Relaxed structures: Hf4ZrN5

One point defect at a time was put into Hf4ZrN5: N vacancy (site 3 of 3); Hf vacancy (site 1 of 2). The perfect cell has 30 atoms. Its lattice was held, and the atoms relaxed.

Hf4ZrN5 (R-3m), relaxed in PBE (VASP):
{"group": "R-3m", "cell": {"a": 3.215, "c": 39.41}, "sites": [["Hf", "6c", 0, 0, 0.0998], ["Hf", "6c", 0, 0, 0.3003], ["N", "3a", 0, 0, 0], ["N", "6c", 0, 0, 0.2017], ["N", "6c", 0, 0, 0.3997], ["Zr", "3b", 0, 0, 0.5]]}

A neutral N vacancy (site 3 of 3) in Hf4ZrN5 (R-3m), 30-atom cell, relaxed in PBE (VASP):
29
Lattice="4.8218 -2.7839 0 4.8218 2.7839 0 -1.6073 0.928 13.1367" pbc="T T T"
N 0.006 -0.004 0.001
Hf 3.216 -1.856 1.302
Hf 1.611 0.934 1.301
Hf 4.818 0.922 1.301
N 1.601 -0.924 2.613
N 4.822 -0.935 2.62
N 3.221 1.86 2.62
Hf -0.002 0.001 3.94
Hf 3.215 0 3.932
Hf 6.429 0 3.932
N 3.221 -1.86 5.181
N 1.603 0.927 5.179
N 4.821 0.933 5.179
Zr 1.651 -0.953 6.561
Zr 4.822 -0.879 6.561
Zr 3.172 1.831 6.561
N 3.216 0.002 7.945
N 6.428 -0.002 7.945
Hf 3.169 -1.829 9.217
Hf 4.822 0.876 9.218
Hf 1.652 0.954 9.218
N 1.605 -0.927 10.533
N 4.823 -0.928 10.535
N 3.215 1.855 10.535
Hf 0.002 -0.001 11.821
Hf 3.214 0 11.828
Hf 6.429 0.001 11.828
N 1.601 0.924 13.13
N 4.822 0.936 13.13

A neutral Hf vacancy (site 1 of 2) in Hf4ZrN5 (R-3m), 30-atom cell, relaxed in PBE (VASP):
29
Lattice="4.8218 -2.7839 0 4.8218 2.7839 0 -1.6073 0.928 13.1367" pbc="T T T"
Hf 3.215 -1.855 1.296
Hf 1.607 0.927 1.296
N 4.821 -1.014 2.65
N 1.681 -0.885 2.65
N 3.141 1.899 2.65
Hf 3.257 0.026 3.894
Hf 6.386 0.025 3.891
Hf 4.82 2.734 3.894
N 3.214 -1.854 5.161
N 1.605 0.927 5.161
N 4.823 0.927 5.19
Zr 3.222 1.852 6.547
Zr 4.822 -0.916 6.564
Zr 6.419 1.85 6.564
N 0.002 0.003 7.953
N 3.213 -0.003 7.953
N 6.428 0 7.953
Hf 1.618 0.934 9.211
Hf 4.813 0.933 9.225
Hf 8.036 0.915 9.211
N 1.609 -0.927 10.546
N 4.822 -0.93 10.546
N 3.214 1.856 10.512
Hf 6.483 -0.031 11.876
Hf 3.215 0.062 11.874
Hf 4.769 2.752 11.874
N 3.215 -1.78 13.107
N 1.542 0.889 13.107
N 4.888 0.89 13.106
